EuCdGeSe4 (Ama2)

The starting structure is that of SrHgGeSe4 (Ama2), with Sr replaced by Eu, and Hg replaced by Cd.

Method
VASP relaxed the atoms and the lattice in PBE+U, with PBE PAW potentials (Ge_d, Se, Cd, Eu), a 520 eV cutoff, Gaussian smearing of 0.05 eV, U = 6 eV on Eu f and 2×4×4 k-points along the computed cell's own vectors. The spins are collinear and spin–orbit coupling is left out, so no moment has an orbital part. An atom's moment is the part within a sphere round it, so the atoms' moments needn't add up to the cell's. In a test, a search of spin orders like the one below ended with antiparallel spins for three in four known antiferromagnets, and with parallel ones for seven in eight ferromagnets.

Computing times, on virtual CPUs of a shared Intel Xeon server
Method | k-points | Work | Runs | Total CPU time
PBE+U (VASP) | 2×4×4 | 1 cell of 14 atoms, relaxed | 7 | 27 h
A total includes any relaxation, mostly from another method's geometry, and further runs for band edges, spin states, other properties or references, whose cells and meshes can differ.

The PBE+U formation energy is against the pure elements, each relaxed by the same method. It includes the fitted corrections of Wang et al. (2021) that the Materials Project uses: −0.472 eV for each Se. In a test on known compounds, such values lay typically 0.05 eV per atom from measured enthalpies, and over 0.18 in one case of ten. It doesn't show whether the crystal is stable against other compounds.

Results
Net spin moment of the 14-atom cell: PBE+U gives 14.00 μB
Formation energy: PBE+U gives −1.155 eV/atom
Volume: PBE+U gives 28.78 Å³ per atom

In PBE+U the state given has parallel spins, and a gap at the computed k-points. Its spins started with sizes of 7 μB on Eu. The crystal was first relaxed from a start with parallel spins, and two other patterns of signs were then tried at that geometry. The first state is the one given. The nearest other had antiparallel spins that cancel, and lay within 1 meV per atom of Eu of it, above or below. So small a difference leaves the true order open. The relaxation kept the symmetry of the atoms and their starting spins. Any distortions of under 0.02 Å were then averaged out.

Structure
The crystal is orthorhombic, Ama2 (No. 40), with a = 11.004 Å, b = 10.853 Å, c = 6.748 Å. These and the sites are of the conventional cell, and the computed one has 14 atoms.

Element | Site | Position | Spin moment in PBE+U (μB)
Ge | 4b | 1/4, 0.2208, 0.7398 | 0.00
Se | 8c | 0.0761, 0.2336, 0.9552 | −0.01
Se | 4b | 3/4, 0.0872, 0.0576 | −0.02
Se | 4b | 1/4, 0.0664, 0.4911 | −0.01
Cd | 4b | 1/4, 0.3414, 0.1862 | 0.00
Eu | 4a | 0, 0, 0.2501 | 6.74